Cubic K8TeSe3 from first principles

This crystal was built from K2Te (Fm-3m) by replacing 75% of the Te by Se in an ordered pattern.

Method
The geometry is from PBEsol (VASP, 450 eV cutoff) under symmetry constraints. Single-point runs followed with the hybrid PBE0@PBE (GPAW). Values from the machine-learned potential PET-OMAD-S follow a separate relaxation.

Computing times, on virtual CPUs of a shared Intel Xeon server
Method | k-points | One run
PBEsol (VASP) | 3×3×3 | not given
PBE0@PBE (GPAW) | 2×2×2 | 63 s on 4 CPUs
PET-OMAD-S | n/a | under 1 s on 1 CPU
One run is the wall time to compute the 12-atom cell from scratch, at fixed geometry with those k-points, plus any analysis of its bands, orbitals and charges, which differs between methods.

Spin-orbit coupling is left out of the properties listed below, though the crystal holds Te. The thermal expansion is from quasi-harmonic theory to first order, for the perfect crystal. Against 85 measured crystals, PBEsol's mean coefficient was typically 8% off in insulators and 12% in metals, mostly too low, and one time in ten a quarter off or more. The phonons were computed in supercells, with k-meshes of their own. The learned potential's expansion is only a rough guide: typically 10% off PBEsol's, and at times a third or more.

Structure
data_K8TeSe3
_symmetry_space_group_name_H-M 'Pm-3m'
_symmetry_Int_Tables_number 221
_cell_length_a 7.74
_cell_length_b 7.74
_cell_length_c 7.74
_cell_angle_alpha 90
_cell_angle_beta 90
_cell_angle_gamma 90
loop_
_atom_site_label
_atom_site_fract_x
_atom_site_fract_y
_atom_site_fract_z
K1 0.2442 0.2442 0.2442
Se1 0 0 0.5
Te1 0.5 0.5 0.5

Properties
Property | PBEsol | PBE0@PBE | PET-OMAD-S
Band gap (eV) | 2.07 | 3.64 | n/a
Formation energy (eV/atom) | −1.057 | n/a | −1.062
Volume per atom (Å³) | 38.64 | n/a | 38.49
Mean linear thermal expansion coefficient at 300 K (10⁻⁶/K) | 27.9 | n/a | 36.1

In PBEsol the gap is nearly direct in this ordered cell; the valence edge is mainly Te p and Se p; the conduction edge is mainly K s and Se s.

Stability
At 0 K, PBEsol finds no imaginary vibration at the zone centre. Its PBEsol energy of mixing from K2Te and K2Se in the Fm-3m structure is +6 meV/atom.